Relaxed structures: V2MoO8

A uniaxial stress strained V2MoO8 along [010]. Positive strain is tensile. The atoms and the rest of the lattice relaxed, so that the only stress is the imposed one.

V2MoO8 (Cmm2), -0.75% uniaxial strain along [010], relaxed in r2SCAN (doubtful: two programs disagree under PBEsol):
{"group": "Cmm2", "cell": {"a": 3.65, "b": 19.003, "c": 4.168}, "sites": [["Mo", "2a", 0, 0, 0.9815], ["O", "2a", 0, 0, 0.387], ["O", "2b", 0, 0.5, 0.8843], ["O", "4e", 0, 0.098, 0.8972], ["O", "4e", 0, 0.186, 0.3833], ["O", "4e", 0, 0.2911, 0.9201], ["V", "4e", 0, 0.188, 0.0046]]}

V2MoO8 (Cmm2), -0.75% uniaxial strain along [010], relaxed in PBEsol (doubtful: two programs disagree under PBEsol):
{"group": "Cmm2", "cell": {"a": 3.657, "b": 19.013, "c": 4.092}, "sites": [["Mo", "2a", 0, 0, 0.9766], ["O", "2a", 0, 0, 0.3928], ["O", "2b", 0, 0.5, 0.885], ["O", "4e", 0, 0.0981, 0.899], ["O", "4e", 0, 0.187, 0.3881], ["O", "4e", 0, 0.2912, 0.9169], ["V", "4e", 0, 0.1885, 0.0001]]}

V2MoO8 (Cmm2), -1.5% uniaxial strain along [010], relaxed in r2SCAN (doubtful: two programs disagree under PBEsol):
{"group": "Cmm2", "cell": {"a": 3.659, "b": 18.859, "c": 4.197}, "sites": [["Mo", "2a", 0, 0, 0.9842], ["O", "2a", 0, 0, 0.3866], ["O", "2b", 0, 0.5, 0.8897], ["O", "4e", 0, 0.0981, 0.893], ["O", "4e", 0, 0.1858, 0.3815], ["O", "4e", 0, 0.2913, 0.921], ["V", "4e", 0, 0.1882, 0.0057]]}

V2MoO8 (Cmm2), -1.5% uniaxial strain along [010], relaxed in PBEsol (doubtful: two programs disagree under PBEsol):
{"group": "Cmm2", "cell": {"a": 3.664, "b": 18.869, "c": 4.121}, "sites": [["Mo", "2a", 0, 0, 0.9796], ["O", "2a", 0, 0, 0.3922], ["O", "2b", 0, 0.5, 0.89], ["O", "4e", 0, 0.0983, 0.8952], ["O", "4e", 0, 0.1869, 0.3862], ["O", "4e", 0, 0.2915, 0.9176], ["V", "4e", 0, 0.1887, 0.0015]]}

V2MoO8 (Cmm2), -2.25% uniaxial strain along [010], relaxed in r2SCAN (doubtful: two programs disagree under PBEsol):
{"group": "Cmm2", "cell": {"a": 3.667, "b": 18.716, "c": 4.234}, "sites": [["Mo", "2a", 0, 0, 0.9875], ["O", "2a", 0, 0, 0.386], ["O", "2b", 0, 0.5, 0.8959], ["O", "4e", 0, 0.0982, 0.8886], ["O", "4e", 0, 0.1854, 0.3791], ["O", "4e", 0, 0.2916, 0.9221], ["V", "4e", 0, 0.1883, 0.0069]]}

V2MoO8 (Cmm2), -2.25% uniaxial strain along [010], relaxed in PBEsol (doubtful: two programs disagree under PBEsol):
{"group": "Cmm2", "cell": {"a": 3.672, "b": 18.726, "c": 4.153}, "sites": [["Mo", "2a", 0, 0, 0.9829], ["O", "2a", 0, 0, 0.3919], ["O", "2b", 0, 0.5, 0.8958], ["O", "4e", 0, 0.0984, 0.8906], ["O", "4e", 0, 0.1867, 0.3843], ["O", "4e", 0, 0.2918, 0.9185], ["V", "4e", 0, 0.189, 0.0027]]}

V2MoO8 (Cmm2), -2.25% uniaxial strain along [010], other dimensions held, relaxed in r2SCAN:
{"group": "Cmm2", "cell": {"a": 3.642, "b": 18.716, "c": 4.143}, "sites": [["Mo", "2a", 0, 0, 0.9849], ["O", "2a", 0, 0, 0.3928], ["O", "2b", 0, 0.5, 0.8887], ["O", "4e", 0, 0.0982, 0.8896], ["O", "4e", 0, 0.1862, 0.3857], ["O", "4e", 0, 0.2918, 0.9183], ["V", "4e", 0, 0.1884, 0.0047]]}

V2MoO8 (Cmm2), -2.25% uniaxial strain along [010], other dimensions held, relaxed in PBEsol:
{"group": "Cmm2", "cell": {"a": 3.648, "b": 18.726, "c": 4.071}, "sites": [["Mo", "2a", 0, 0, 0.9796], ["O", "2a", 0, 0, 0.3977], ["O", "2b", 0, 0.5, 0.8886], ["O", "4e", 0, 0.0984, 0.8919], ["O", "4e", 0, 0.1874, 0.3906], ["O", "4e", 0, 0.292, 0.9154], ["V", "4e", 0, 0.189, 0.0007]]}
